Tetragonal ScMgPd6 from first principles

This crystal was derived from CaMgPd6 (P4/mmm) by replacing Ca by Sc.

How was it computed?
Structure relaxed by r2SCAN in our DFT code. Relaxed separately: PBEsol (our DFT code).

Computing times, on virtual CPUs of a shared AMD EPYC server
Method | k-points | One run
r2SCAN (our DFT code) | 9×9×5 | 42 s on 1 CPU
PBEsol (our DFT code) | 9×9×5 | 34 s on 1 CPU
SCAN (GPAW) | 9×9×5 | not given
HSE06 (our DFT code) | 7×7×4 | 61 s on 4 CPUs
One run is the wall time to compute the 8-atom cell from scratch, at fixed geometry with those k-points, plus any analysis of its bands, orbitals and charges, which differs between methods.

The resistivity is only the part that phonons cause in a perfect, ordered crystal, by the Boltzmann equation with harmonic phonons and no thermal expansion. In tests, half of 74 compounds measured 1.1 to 2 times r2SCAN's value, or 1.2 to 2.1 times PBEsol's, in part from their defects. A quarter measured more, carbides often several times as much, and a few about a third less than was computed. The mean over directions is the inverse of the mean conductivity, and is near a polycrystal's value.

Where are the atoms?
The crystal is tetragonal (P4/mmm). Its primitive cell in extended XYZ format, in Å:
8
Lattice="3.9603 0 0 0 3.9603 0 0 0 7.8846" pbc="T T T"
Mg 0 0 3.942
Sc 0 0 0
Pd 1.98 1.98 0
Pd 1.98 1.98 3.942
Pd 0 1.98 1.982
Pd 0 1.98 5.903
Pd 1.98 0 1.982
Pd 1.98 0 5.903

What is known of its stability?
At 0 K, r2SCAN finds no imaginary vibration in a supercell of 144 atoms.

What does the calculation predict?
Property | Method and value
Formation energy (eV/atom) | r2SCAN gives −0.674, PBEsol gives −0.657
Volume per atom (Å³) | r2SCAN gives 15.46, PBEsol gives 15.12
Resistivity from phonons at 300 K (mean over directions), in μΩ cm | r2SCAN gives 15.3, PBEsol gives 14.5
Bulk modulus (GPa) | PBEsol gives 159

It has no band gap in r2SCAN, and the states at the Fermi level are mainly Pd d. It has none in HSE06 either.